Relaxed structures: ZnSnCl6

The Zn and Sn atoms of ZnSnCl6 were arranged in different patterns on the sites that they share. All patterns used one cell of 24 atoms with 6 of these sites, and the atoms and the lattice relaxed.

ZnSnCl6 (R-3), relaxed in HSE06 (VASP):
{"group": "R-3", "cell": {"a": 6.234, "c": 16.825}, "sites": [["Cl", "18f", 0.0042, 0.3496, 0.2499], ["Sn", "3b", 0, 0, 0.5], ["Zn", "3a", 0, 0, 0]]}

ZnSnCl6 (P3), unstable to distortion according to a learned potential, relaxed in PBEsol (VASP):
{"group": "P3", "cell": {"a": 6.217, "c": 17.242}, "sites": [["Cl", "3d", 0.0065, 0.3282, 0.2334], ["Cl", "3d", 0.0076, 0.6713, 0.7555], ["Cl", "3d", 0.0219, 0.3449, 0.5906], ["Cl", "3d", 0.3279, 0.0066, 0.9164], ["Cl", "3d", 0.3442, 0.3278, 0.3963], ["Cl", "3d", 0.3477, 0.3464, 0.0738], ["Sn", "1a", 0, 0, 0.3381], ["Sn", "1a", 0, 0, 0.8326], ["Sn", "1b", "1/3", "2/3", 0.1532], ["Zn", "1b", "1/3", "2/3", 0.6665], ["Zn", "1c", "2/3", "1/3", 0.6026], ["Zn", "1c", "2/3", "1/3", 0.9898]]}

ZnSnCl6 (P3), unstable to distortion according to a learned potential, relaxed in r2SCAN (VASP):
{"group": "P3", "cell": {"a": 6.25, "c": 17.194}, "sites": [["Cl", "3d", 0, 0.6505, 0.0762], ["Cl", "3d", 0.009, 0.6752, 0.7536], ["Cl", "3d", 0.0102, 0.3301, 0.237], ["Cl", "3d", 0.0216, 0.3446, 0.5862], ["Cl", "3d", 0.3264, 0.0083, 0.9156], ["Cl", "3d", 0.3405, 0.3261, 0.401], ["Sn", "1a", 0, 0, 0.3419], ["Sn", "1a", 0, 0, 0.8308], ["Sn", "1b", "1/3", "2/3", 0.1555], ["Zn", "1b", "1/3", "2/3", 0.6622], ["Zn", "1c", "2/3", "1/3", 0.5927], ["Zn", "1c", "2/3", "1/3", 0.989]]}

ZnSnCl6 (P-3), unstable to distortion according to a learned potential, relaxed in PBEsol (VASP):
{"group": "P-3", "cell": {"a": 6.172, "c": 17.862}, "sites": [["Cl", "6g", 0.0003, 0.3332, 0.5752], ["Cl", "6g", 0.0107, 0.3386, 0.9232], ["Cl", "6g", 0.014, 0.3491, 0.2349], ["Sn", "1a", 0, 0, 0], ["Sn", "2d", "1/3", "2/3", 0.8193], ["Zn", "1b", 0, 0, 0.5], ["Zn", "2d", "1/3", "2/3", 0.4999]]}

ZnSnCl6 (P-3), unstable to distortion according to a learned potential, relaxed in r2SCAN (VASP):
{"group": "P-3", "cell": {"a": 6.21, "c": 17.697}, "sites": [["Cl", "6g", 0.0002, 0.6669, 0.4238], ["Cl", "6g", 0.0096, 0.3455, 0.2384], ["Cl", "6g", 0.0119, 0.3368, 0.9222], ["Sn", "1a", 0, 0, 0], ["Sn", "2d", "1/3", "2/3", 0.8163], ["Zn", "1b", 0, 0, 0.5], ["Zn", "2d", "1/3", "2/3", 0.4998]]}
